Relaxed structures: ScCuP2

Films of ScCuP2 with (100) faces were cut to different thicknesses. Each has the bulk's composition, and bare surfaces. Indices refer to the conventional cell of the ordered crystal (P4/nmm). The in-plane lattice was held at the bulk's, and all atoms relaxed.

The (100) surface of ScCuP2 (P4/nmm), 3.6 Å film, relaxed in PBE (VASP):
8
Lattice="3.5958 0 0 0 9.3601 0 0 0 14.7978" pbc="T T F"
P 2.697 3.79 5.916
Cu 0.899 5.052 6.576
P 0.899 9.022 6.753
Sc 0.899 2.216 6.874
Sc 2.697 7.144 7.924
P 2.697 0.338 8.045
Cu 2.697 4.308 8.222
P 0.899 5.57 8.882

The (100) surface of ScCuP2 (P4/nmm), 5.4 Å film, relaxed in PBE (VASP):
12
Lattice="3.5958 0 0 0 9.3601 0 0 0 16.5955" pbc="T T F"
P 2.697 3.265 6.293
P 0.899 9.286 6.541
Cu 0.899 4.594 6.563
Sc 2.697 7.296 6.684
Sc 0.899 2.065 8.298
Cu 2.697 4.594 8.298
P 0.899 6.287 8.298
P 2.697 9.337 8.298
Sc 2.697 7.296 9.912
Cu 0.899 4.594 10.033
P 0.899 9.286 10.054
P 2.697 3.265 10.302

The (100) surface of ScCuP2 (P4/nmm), 7.2 Å film, relaxed in PBE (VASP):
16
Lattice="3.5958 0 0 0 9.3601 0 0 0 18.3933" pbc="T T F"
P 2.697 3.313 6.267
Cu 0.899 4.661 6.537
P 0.899 9.303 6.672
Sc 2.697 7.185 6.822
Sc 0.899 2.172 8.126
P 2.697 9.343 8.173
Cu 2.697 4.617 8.291
P 0.899 6.249 8.361
P 2.697 3.111 10.033
Cu 0.899 4.743 10.103
P 0.899 0.017 10.221
Sc 2.697 7.188 10.267
Sc 0.899 2.175 11.571
P 2.697 0.057 11.721
Cu 2.697 4.699 11.857
P 0.899 6.047 12.127
